Relaxed structures: In2BiAs

Superlattices of In2BiAs and Ga2BiAs were built with (001) interfaces. Each has n planes of In and then n of Ga, and n was varied. Indices refer to the conventional cell of the ordered crystal (P-4m2). Each stands free: its atoms and lattice relaxed, so the two kinds of layer share one in-plane lattice. The two pure crystals are given unstrained, in the same structure.

In2BiAs (P-4m2), relaxed in r2SCAN+D3(BJ) (GPAW):
{"group": "P-4m2", "cell": {"a": 4.511, "c": 6.4}, "sites": [["As", "1b", 0.5, 0.5, 0], ["Bi", "1d", 0, 0, 0.5], ["In", "2g", 0, 0.5, 0.2265]]}

InGaBiAs (Pmm2), 1 + 1 superlattice, relaxed in r2SCAN (VASP):
{"group": "Pmm2", "cell": {"a": 4.351, "b": 4.409, "c": 6.281}, "sites": [["As", "1c", 0.5, 0, 0.7661], ["Bi", "1b", 0, 0.5, 0.2305], ["Ga", "1a", 0, 0, 0.9778], ["In", "1d", 0.5, 0.5, 0.5256]]}

InGaBiAs (Pmm2), 1 + 1 superlattice, relaxed in PBEsol (VASP):
{"group": "Pmm2", "cell": {"a": 4.325, "b": 4.402, "c": 6.265}, "sites": [["As", "1c", 0.5, 0, 0.7657], ["Bi", "1b", 0, 0.5, 0.2299], ["Ga", "1a", 0, 0, 0.9778], ["In", "1d", 0.5, 0.5, 0.5265]]}

InGaBiAs (Pmm2), 1 + 1 superlattice, relaxed in r2SCAN+D3(BJ) (GPAW):
{"group": "Pmm2", "cell": {"a": 4.329, "b": 4.379, "c": 6.236}, "sites": [["As", "1c", 0.5, 0, 0.7658], ["Bi", "1b", 0, 0.5, 0.2304], ["Ga", "1a", 0, 0, 0.9785], ["In", "1d", 0.5, 0.5, 0.5253]]}

InGaBiAs (P-4m2), 2 + 2 superlattice, relaxed in PBEsol (VASP):
{"group": "P-4m2", "cell": {"a": 4.366, "c": 12.519}, "sites": [["As", "1b", 0.5, 0.5, 0], ["As", "1c", 0.5, 0.5, 0.5], ["Bi", "2e", 0, 0, 0.2329], ["Ga", "2g", 0, 0.5, 0.1052], ["In", "2g", 0, 0.5, 0.6208]]}

InGaBiAs (Pmm2), 3 + 3 superlattice, relaxed in r2SCAN (VASP):
{"group": "Pmm2", "cell": {"a": 4.373, "b": 4.395, "c": 18.818}, "sites": [["As", "1c", 0.5, 0, 0.2442], ["As", "1c", 0.5, 0, 0.6002], ["As", "1c", 0.5, 0, 0.911], ["Bi", "1b", 0, 0.5, 0.0661], ["Bi", "1b", 0, 0.5, 0.4219], ["Bi", "1b", 0, 0.5, 0.7553], ["Ga", "1a", 0, 0, 0.6702], ["Ga", "1a", 0, 0, 0.9816], ["Ga", "1d", 0.5, 0.5, 0.8409], ["In", "1a", 0, 0, 0.3253], ["In", "1d", 0.5, 0.5, 0.164], ["In", "1d", 0.5, 0.5, 0.5193]]}

InGaBiAs (Pmm2), 3 + 3 superlattice, relaxed in PBEsol (VASP):
{"group": "Pmm2", "cell": {"a": 4.357, "b": 4.382, "c": 18.755}, "sites": [["As", "1c", 0.5, 0, 0.2442], ["As", "1c", 0.5, 0, 0.6003], ["As", "1c", 0.5, 0, 0.9108], ["Bi", "1b", 0, 0.5, 0.0659], ["Bi", "1b", 0, 0.5, 0.4221], ["Bi", "1b", 0, 0.5, 0.7553], ["Ga", "1a", 0, 0, 0.6701], ["Ga", "1a", 0, 0, 0.9811], ["Ga", "1d", 0.5, 0.5, 0.841], ["In", "1a", 0, 0, 0.3253], ["In", "1d", 0.5, 0.5, 0.1641], ["In", "1d", 0.5, 0.5, 0.5197]]}

Ga2BiAs (P-4m2), relaxed in r2SCAN (VASP):
{"group": "P-4m2", "cell": {"a": 4.245, "c": 6.029}, "sites": [["As", "1b", 0.5, 0.5, 0], ["Bi", "1d", 0, 0, 0.5], ["Ga", "2g", 0, 0.5, 0.2254]]}

Ga2BiAs (P-4m2), relaxed in r2SCAN+D3(BJ) (GPAW):
{"group": "P-4m2", "cell": {"a": 4.224, "c": 5.99}, "sites": [["As", "1b", 0.5, 0.5, 0], ["Bi", "1d", 0, 0, 0.5], ["Ga", "2g", 0, 0.5, 0.2264]]}
